Relaxed structures: Sc2O2S

Biaxial strain was applied to Sc2O2S in the (0001) plane. Positive strain is tensile. Indices refer to the conventional cell of the ordered crystal (P-3m1). The atoms and the rest of the lattice relaxed, so that the only stress is the imposed one.

Sc2O2S (P-3m1), relaxed in WC (SIESTA):
{"group": "P-3m1", "cell": {"a": 3.517, "c": 6.21}, "sites": [["O", "2d", "1/3", "2/3", 0.6302], ["S", "1a", 0, 0, 0], ["Sc", "2d", "1/3", "2/3", 0.2854]]}

Sc2O2S (P-3m1), -1.5% biaxial strain in the (0001) plane, relaxed in r2SCAN (VASP):
{"group": "P-3m1", "cell": {"a": 3.488, "c": 6.343}, "sites": [["O", "2d", "1/3", "2/3", 0.6296], ["S", "1a", 0, 0, 0], ["Sc", "2d", "1/3", "2/3", 0.2845]]}

Sc2O2S (P-3m1), -1.5% biaxial strain in the (0001) plane, relaxed in PBEsol (Quantum ESPRESSO):
{"group": "P-3m1", "cell": {"a": 3.453, "c": 6.284}, "sites": [["O", "2d", "1/3", "2/3", 0.63], ["S", "1a", 0, 0, 0], ["Sc", "2d", "1/3", "2/3", 0.2844]]}

Sc2O2S (P-3m1), -1.5% biaxial strain in the (0001) plane, relaxed in WC (SIESTA):
{"group": "P-3m1", "cell": {"a": 3.464, "c": 6.288}, "sites": [["O", "2d", "1/3", "2/3", 0.6299], ["S", "1a", 0, 0, 0], ["Sc", "2d", "1/3", "2/3", 0.284]]}

Sc2O2S (P-3m1), +1.5% biaxial strain in the (0001) plane, relaxed in r2SCAN (VASP):
{"group": "P-3m1", "cell": {"a": 3.594, "c": 6.197}, "sites": [["O", "2d", "1/3", "2/3", 0.6296], ["S", "1a", 0, 0, 0], ["Sc", "2d", "1/3", "2/3", 0.2871]]}

Sc2O2S (P-3m1), +1.5% biaxial strain in the (0001) plane, relaxed in PBEsol (Quantum ESPRESSO):
{"group": "P-3m1", "cell": {"a": 3.558, "c": 6.136}, "sites": [["O", "2d", "1/3", "2/3", 0.6303], ["S", "1a", 0, 0, 0], ["Sc", "2d", "1/3", "2/3", 0.2869]]}

Sc2O2S (P-3m1), +1.5% biaxial strain in the (0001) plane, relaxed in WC (SIESTA):
{"group": "P-3m1", "cell": {"a": 3.569, "c": 6.139}, "sites": [["O", "2d", "1/3", "2/3", 0.6305], ["S", "1a", 0, 0, 0], ["Sc", "2d", "1/3", "2/3", 0.2864]]}

Sc2O2S (P-3m1), +3% biaxial strain in the (0001) plane, relaxed in r2SCAN (VASP):
{"group": "P-3m1", "cell": {"a": 3.647, "c": 6.128}, "sites": [["O", "2d", "1/3", "2/3", 0.6297], ["S", "1a", 0, 0, 0], ["Sc", "2d", "1/3", "2/3", 0.2879]]}

Sc2O2S (P-3m1), +3% biaxial strain in the (0001) plane, relaxed in PBEsol (Quantum ESPRESSO):
{"group": "P-3m1", "cell": {"a": 3.611, "c": 6.066}, "sites": [["O", "2d", "1/3", "2/3", 0.6305], ["S", "1a", 0, 0, 0], ["Sc", "2d", "1/3", "2/3", 0.2877]]}

Sc2O2S (P-3m1), +3% biaxial strain in the (0001) plane, relaxed in WC (SIESTA):
{"group": "P-3m1", "cell": {"a": 3.622, "c": 6.071}, "sites": [["O", "2d", "1/3", "2/3", 0.6307], ["S", "1a", 0, 0, 0], ["Sc", "2d", "1/3", "2/3", 0.2871]]}

Sc2O2S (P-3m1), +3% biaxial strain in the (0001) plane, other dimensions held, relaxed in r2SCAN (VASP):
{"group": "P-3m1", "cell": {"a": 3.647, "c": 6.268}, "sites": [["O", "2d", "1/3", "2/3", 0.6283], ["S", "1a", 0, 0, 0], ["Sc", "2d", "1/3", "2/3", 0.2892]]}

Sc2O2S (P-3m1), +3% biaxial strain in the (0001) plane, other dimensions held, relaxed in PBEsol (Quantum ESPRESSO):
{"group": "P-3m1", "cell": {"a": 3.611, "c": 6.208}, "sites": [["O", "2d", "1/3", "2/3", 0.6291], ["S", "1a", 0, 0, 0], ["Sc", "2d", "1/3", "2/3", 0.289]]}

Sc2O2S (P-3m1), +3% biaxial strain in the (0001) plane, other dimensions held, relaxed in WC (SIESTA):
{"group": "P-3m1", "cell": {"a": 3.622, "c": 6.211}, "sites": [["O", "2d", "1/3", "2/3", 0.6293], ["S", "1a", 0, 0, 0], ["Sc", "2d", "1/3", "2/3", 0.2886]]}
